Relaxed structures: VCrIr6

In VCrIr6, every V atom was replaced by Zr or Ta. Each began in the structure of VCrIr6, and the atoms and the lattice relaxed within its symmetry.

VCrIr6 (P4/mmm), spin-polarized, relaxed in OFR2 (VASP):
{"group": "P4/mmm", "cell": {"a": 5.367, "c": 3.796}, "sites": [["Cr", "1c", 0.5, 0.5, 0], ["Ir", "2f", 0, 0.5, 0], ["Ir", "4k", 0.2503, 0.2503, 0.5], ["V", "1a", 0, 0, 0]]}

VCrIr6 (P4/mmm), spin-polarized, relaxed in HSE06 (our DFT code):
{"group": "P4/mmm", "cell": {"a": 5.372, "c": 3.799}, "sites": [["Cr", "1c", 0.5, 0.5, 0], ["Ir", "2f", 0, 0.5, 0], ["Ir", "4k", 0.2483, 0.2483, 0.5], ["V", "1a", 0, 0, 0]]}

ZrCrIr6 (P4/mmm), spin-polarized, relaxed in PBEsol (VASP):
{"group": "P4/mmm", "cell": {"a": 5.485, "c": 3.826}, "sites": [["Cr", "1c", 0.5, 0.5, 0], ["Ir", "2f", 0, 0.5, 0], ["Ir", "4k", 0.262, 0.262, 0.5], ["Zr", "1a", 0, 0, 0]]}

ZrCrIr6 (P4/mmm), spin-polarized, relaxed in LDA (our DFT code):
{"group": "P4/mmm", "cell": {"a": 5.453, "c": 3.797}, "sites": [["Cr", "1c", 0.5, 0.5, 0], ["Ir", "2f", 0, 0.5, 0], ["Ir", "4k", 0.2624, 0.2624, 0.5], ["Zr", "1a", 0, 0, 0]]}

ZrCrIr6 (P4/mmm), spin-polarized, relaxed in HSE06 (our DFT code) (doubtful):
{"group": "P4/mmm", "cell": {"a": 5.501, "c": 3.856}, "sites": [["Cr", "1c", 0.5, 0.5, 0], ["Ir", "2f", 0, 0.5, 0], ["Ir", "4k", 0.2603, 0.2603, 0.5], ["Zr", "1a", 0, 0, 0]]}

TaCrIr6 (P4/mmm), spin-polarized, relaxed in PBEsol (VASP):
{"group": "P4/mmm", "cell": {"a": 5.434, "c": 3.826}, "sites": [["Cr", "1c", 0.5, 0.5, 0], ["Ir", "2f", 0, 0.5, 0], ["Ir", "4k", 0.2558, 0.2558, 0.5], ["Ta", "1a", 0, 0, 0]]}

TaCrIr6 (P4/mmm), spin-polarized, relaxed in LDA (our DFT code):
{"group": "P4/mmm", "cell": {"a": 5.4, "c": 3.798}, "sites": [["Cr", "1c", 0.5, 0.5, 0], ["Ir", "2f", 0, 0.5, 0], ["Ir", "4k", 0.2563, 0.2563, 0.5], ["Ta", "1a", 0, 0, 0]]}

TaCrIr6 (P4/mmm), spin-polarized, relaxed in OFR2 (VASP):
{"group": "P4/mmm", "cell": {"a": 5.443, "c": 3.834}, "sites": [["Cr", "1c", 0.5, 0.5, 0], ["Ir", "2f", 0, 0.5, 0], ["Ir", "4k", 0.2552, 0.2552, 0.5], ["Ta", "1a", 0, 0, 0]]}

TaCrIr6 (P4/mmm), spin-polarized, relaxed in HSE06 (our DFT code):
{"group": "P4/mmm", "cell": {"a": 5.446, "c": 3.841}, "sites": [["Cr", "1c", 0.5, 0.5, 0], ["Ir", "2f", 0, 0.5, 0], ["Ir", "4k", 0.254, 0.254, 0.5], ["Ta", "1a", 0, 0, 0]]}

ZrCrIr6 (P4/mmm), held on the lattice of VCrIr6, spin-polarized, relaxed in PBEsol (VASP):
{"group": "P4/mmm", "cell": {"a": 5.356, "c": 3.788}, "sites": [["Cr", "1c", 0.5, 0.5, 0], ["Ir", "2f", 0, 0.5, 0], ["Ir", "4k", 0.2603, 0.2603, 0.5], ["Zr", "1a", 0, 0, 0]]}

ZrCrIr6 (P4/mmm), held on the lattice of VCrIr6, spin-polarized, relaxed in LDA (our DFT code):
{"group": "P4/mmm", "cell": {"a": 5.321, "c": 3.762}, "sites": [["Cr", "1c", 0.5, 0.5, 0], ["Ir", "2f", 0, 0.5, 0], ["Ir", "4k", 0.2604, 0.2604, 0.5], ["Zr", "1a", 0, 0, 0]]}

ZrCrIr6 (P4/mmm), held on the lattice of VCrIr6, spin-polarized, relaxed in r2SCAN (our DFT code) (doubtful):
{"group": "P4/mmm", "cell": {"a": 5.387, "c": 3.811}, "sites": [["Cr", "1c", 0.5, 0.5, 0], ["Ir", "2f", 0, 0.5, 0], ["Ir", "4k", 0.2596, 0.2596, 0.5], ["Zr", "1a", 0, 0, 0]]}

ZrCrIr6 (P4/mmm), held on the lattice of VCrIr6, spin-polarized, relaxed in HSE06 (our DFT code) (doubtful):
{"group": "P4/mmm", "cell": {"a": 5.372, "c": 3.799}, "sites": [["Cr", "1c", 0.5, 0.5, 0], ["Ir", "2f", 0, 0.5, 0], ["Ir", "4k", 0.2591, 0.2591, 0.5], ["Zr", "1a", 0, 0, 0]]}
